Relaxed structures: Ba2Y2O5

In Ba2Y2O5, a fraction x of the Ba atoms was replaced by Sr. Every composition used one cell of 9 atoms with 2 of these sites, and the atoms and the lattice relaxed.

Ba2Y2O5 (C2/m), relaxed in r2SCAN (VASP):
{"group": "C2/m", "cell": {"a": 12.349, "b": 4.302, "c": 7.078, "beta": 123.73}, "sites": [["Ba", "4i", 0.1297, 0.5, 0.9783], ["O", "2a", 0, 0, 0], ["O", "4i", 0.1134, 0, 0.7268], ["O", "4i", 0.1557, 0.5, 0.3814], ["Y", "4i", 0.1125, 0, 0.4131]]}

Ba2Y2O5 (C2/m), relaxed in PBEsol (Quantum ESPRESSO):
{"group": "C2/m", "cell": {"a": 12.276, "b": 4.267, "c": 7.041, "beta": 123.66}, "sites": [["Ba", "4i", 0.13, 0.5, 0.9791], ["O", "2a", 0, 0, 0], ["O", "4i", 0.1127, 0, 0.7262], ["O", "4i", 0.1563, 0.5, 0.3805], ["Y", "4i", 0.1125, 0, 0.4132]]}

BaSrY2O5 (Cm), relaxed in PBEsol (Quantum ESPRESSO) (doubtful: two programs disagree under PBEsol):
{"group": "Cm", "cell": {"a": 12.167, "b": 4.218, "c": 6.998, "beta": 124.46}, "sites": [["Ba", "2a", 0.1347, 0.5, 0.9789], ["O", "2a", 0.1239, 0, 0.7427], ["O", "2a", 0.1505, 0.5, 0.3722], ["O", "2a", 0.3425, 0, 0.6255], ["O", "2a", 0.3875, 0.5, 0.2731], ["O", "2a", 0.4893, 0.5, 0.9911], ["Sr", "2a", 0.3767, 0, 0.0127], ["Y", "2a", 0.1091, 0, 0.4134], ["Y", "2a", 0.3858, 0.5, 0.5904]]}
